Crystal record: Ba4Zn3HgAs4 (P1)

This crystal was built from CaZnAs (C2/m) by replacing 25% of the Zn by Hg in an ordered pattern, then replacing Ca by Ba.

Method
Structure relaxed by r2SCAN in a DFT program. Relaxed separately: the hybrid HSE06 and PBEsol.

Computing times, on virtual CPUs of a shared AMD EPYC server
Method | k-points | One run
r2SCAN | 5×4×4 | 4.3 min on 1 CPU
PBEsol | 5×4×4 | 2.3 min on 1 CPU
r2SCAN+D3(BJ)-ATM | 5×4×4 | 2.5 min on 1 CPU
PBE0 | 3×2×2 | 2.8 min on 1 CPU
HSE06 | 3×2×2 | 2.3 min on 1 CPU
One run is the wall time to compute the 12-atom cell from scratch, at fixed geometry with those k-points, plus any analysis of its bands, orbitals and charges, which differs between methods. Semilocal runs correct the energies, forces and stresses of PBE0 and HSE06 for a coarse k-mesh, and a single run's time leaves them out.

Spin-orbit coupling is left out of the properties listed below, though the crystal holds Hg. The HSE06 k-mesh is coarse, which can put its gap about 0.05 eV off.

Properties
Property | Method and value
Band gap (eV) | r2SCAN gives 0.62, HSE06 gives 0.81, PBEsol gives 0.38
Formation energy (eV/atom) | r2SCAN gives −0.913, HSE06 gives −0.884, PBEsol gives −0.775
Volume per atom (Å³) | r2SCAN gives 29.22, HSE06 gives 29.29, PBEsol gives 28.02
Bulk modulus (GPa) | PBEsol gives 43
Harmonic-mean electron mass (m_e) | r2SCAN gives 0.458, HSE06 gives 0.423, PBEsol gives 0.490
Harmonic-mean hole mass (m_e) | PBEsol gives 0.65

In r2SCAN the gap is indirect; the valence edge is mainly As p. PBE0 typically makes a semiconductor's gap 0.5 eV too wide. The hybrid PBE0 in a DFT program disagrees on the band gap, giving 1.44 eV.

Stability
At 0 K, r2SCAN finds no imaginary vibration at the zone centre.

Structure
The crystal is triclinic, P1 (No. 1), with a = 5.958 Å, b = 8.391 Å, c = 8.396 Å, α = 113.6°, β = 95.1°, γ = 109.4°. Its sites are Ba (0.752, 0.802, 0.080), (0.770, 0.293, 0.583), (0.257, 0.205, 0.924), (0.241, 0.705, 0.416); Hg (0.182, 0.761, 0.828); Zn (0.232, 0.278, 0.340), (0.785, 0.229, 0.169), (0.741, 0.715, 0.651); As (0.647, 0.524, 0.304), (0.663, 0.024, 0.803), (0.369, 0.469, 0.692), (0.362, 0.993, 0.211).